Sr3Ti2NbO9 (P4/mmm)

Sr3Ti2NbO9 was built from Sr3Ti2SnO9 (P4/mmm; itself made from SrTiO3 by substitution) by replacing Sn by Hf, then replacing Hf by Nb.

How was it computed?
Quantum ESPRESSO relaxed the cell in PBE, with GBRV 1.5 ultrasoft PBE pseudopotentials, cutoffs of 45 Ry for the orbitals and 360 Ry for the density, and Gaussian smearing of 0.1 eV. A copy was also relaxed with the machine-learned potential SevenNet-l3i5.

Computing times, on virtual CPUs of a shared server
Method | k-points | One run
PBE (Quantum ESPRESSO) | 9×9×3 | 3.9 min on 8 CPUs
r2SCAN (VASP) | 9×9×3 | not given
SevenNet-l3i5 | n/a | 1.5 s on 1 CPU
One run is the wall time to compute the 15-atom cell from scratch, at fixed geometry with those k-points, plus any analysis of its bands, orbitals and charges, which differs between methods.

The density of states is a broadened average over interpolated bands, and can be 20% or more from the value at the Fermi level itself.

Where are the atoms?
The crystal is tetragonal (P4/mmm). Its primitive cell in POSCAR format:
Sr3Ti2NbO9
1.0
-3.9849 0 0
0 -3.9849 0
0 0 11.9524
O Ti Sr Nb
9 2 3 1
Direct
0 0.5 0.8337
0.5 0 0.8337
0.5 0.5 0.6677
0 0.5 0.1663
0.5 0 0.1663
0.5 0.5 0
0 0.5 0.5
0.5 0 0.5
0.5 0.5 0.3323
0.5 0.5 0.8372
0.5 0.5 0.1628
0 0 0.6813
0 0 0
0 0 0.3187
0.5 0.5 0.5

What does the calculation predict?
Formation energy (eV/atom): PBE gives −3.060, SevenNet-l3i5 gives −3.021
Volume per atom (Å³): PBE gives 12.65, SevenNet-l3i5 gives 12.78
Bulk modulus (GPa): SevenNet-l3i5 gives 160
Density of states within 0.4 eV of E_F (states/eV per atom): PBE gives 0.18

It has no band gap in PBE, and the states at the Fermi level are mainly Ti d and Nb d.

What is known of its stability?
At 0 K, SevenNet-l3i5 finds it unstable, with imaginary vibration in a supercell of 60 atoms (down to 132i cm⁻¹).